Relaxed structures: CuSi2P3

Films of CuSi2P3 with (11-20) faces were cut to different thicknesses. Each has the bulk's composition, and bare surfaces. Indices refer to the conventional cell of the ordered crystal (P3m1). The in-plane lattice was held at the bulk's, and all atoms relaxed.

CuSi2P3 (P3m1), relaxed in PBE (GPAW):
{"group": "P3m1", "cell": {"a": 3.752, "c": 9.082}, "sites": [["Cu", "1b", "1/3", "2/3", 0.2649], ["P", "1a", 0, 0, 0.3281], ["P", "1b", "1/3", "2/3", 0.0076], ["P", "1c", "2/3", "1/3", 0.6648], ["Si", "1a", 0, 0, 0.568], ["Si", "1c", "2/3", "1/3", 0.9166]]}

The (11-20) surface of CuSi2P3 (P3m1), 3.7 Å film, relaxed in PBE (GPAW):
12
Lattice="9.0836 0 0 0 6.4966 0 0 0 14.8709" pbc="T T F"
P 5.901 2.861 5.921
P 3.077 5.498 6.378
P 8.828 0.841 6.738
Si 4.241 3.616 7.061
Cu 6.473 1.071 7.228
Si 1.003 5.602 7.259
Si 1.003 2.354 7.612
Cu 6.473 4.319 7.643
Si 4.241 0.368 7.81
P 8.828 4.09 8.133
P 3.077 2.25 8.492
P 5.901 6.109 8.95

The (11-20) surface of CuSi2P3 (P3m1), 5.6 Å film, relaxed in PBE (GPAW):
18
Lattice="9.0836 0 0 0 6.4966 0 0 0 16.7418" pbc="T T F"
P 6.013 3.15 6.138
P 0.127 1.055 6.334
P 3.024 5.403 6.419
Cu 7.016 1.283 6.903
Si 4.087 3.483 7.024
Si 0.89 5.641 7.201
Si 0.5 1.949 8.371
P 2.882 2.065 8.371
Cu 6.274 4.035 8.371
P 8.671 4.095 8.371
Si 3.765 6.386 8.371
P 5.995 6.407 8.371
Si 0.89 5.641 9.541
Si 4.087 3.483 9.718
Cu 7.016 1.283 9.839
P 3.024 5.403 10.323
P 0.127 1.055 10.408
P 6.013 3.15 10.604

The (11-20) surface of CuSi2P3 (P3m1), 7.5 Å film, relaxed in PBE (GPAW):
24
Lattice="9.0836 0 0 0 6.4966 0 0 0 18.6127" pbc="T T F"
P 5.997 3.059 6.117
P 0.166 1.08 6.33
P 3.044 5.337 6.289
Cu 7.051 1.236 6.891
Si 4.172 3.547 7.144
Si 1.038 5.754 7.25
Cu 6.373 4.198 8.151
Si 3.746 6.397 8.197
Si 0.616 2.035 8.319
P 8.849 4.249 8.392
P 5.966 6.479 8.393
P 2.942 2.104 8.502
P 2.942 5.352 10.111
P 8.849 1.001 10.221
P 5.966 3.231 10.219
Si 0.616 5.283 10.294
Si 3.746 3.149 10.416
Cu 6.373 0.949 10.462
Si 1.038 2.506 11.363
Si 4.172 0.299 11.469
Cu 7.051 4.484 11.722
P 3.044 2.088 12.324
P 0.166 4.328 12.282
P 5.997 6.307 12.496
